Computed properties of Au4PbSiP2Sb2 (Amm2)

This crystal was derived from Au2GePSb (Amm2; itself made from Au2PbP2 by substitution) by replacing Ge by Pb, then replacing 50% of the Pb by Si in an ordered pattern.

The geometry is from PBEsol (420 eV cutoff) under symmetry constraints.

Computing times, on virtual CPUs of a shared Intel Xeon (Granite Rapids) server
Method | k-points | One run
PBEsol | 3×10×10 | 3 min on 2 CPUs
r2SCAN | 3×10×10 | 6.5 min on 1 CPU
One run is the wall time to compute the 10-atom cell from scratch, at fixed geometry with those k-points, plus any analysis of its bands, orbitals and charges, which differs between methods.

An atom moved by 1.4 Å as the cell relaxed, so its bonds may not be those that it was built with. A machine-learned potential finds that this structure, once disturbed, distorts and gains at least 54 meV per atom. The density of states is a broadened average over interpolated bands, and can be 20% or more from the value at the Fermi level itself. The formation energy's elemental references include orthorhombic P.

data_Au4PbSiP2Sb2
_symmetry_space_group_name_H-M 'Amm2'
_symmetry_Int_Tables_number 38
_cell_length_a 10.807
_cell_length_b 3.566
_cell_length_c 11.863
_cell_angle_alpha 90
_cell_angle_beta 90
_cell_angle_gamma 90
loop_
_atom_site_label
_atom_site_fract_x
_atom_site_fract_y
_atom_site_fract_z
P1 0.2085 0 0.7756
Si1 0.5 0 0.5557
Pb1 0 0 0.4974
Sb1 0.3342 0 0.1763
Au1 0.25 0 0.9681
Au2 0.5 0 0.3594
Au3 0 0 0.7476

Property | PBEsol
Formation energy (eV/atom) | 0.173
Volume per atom (Å³) | 22.86
Density of states within 0.4 eV of E_F (states/eV per atom) | 0.38

It has no band gap in PBEsol. The machine-learned potential PET-OMAD-S has no result, as it relaxes the crystal to another structure.

In PBEsol it is unstable against its elements.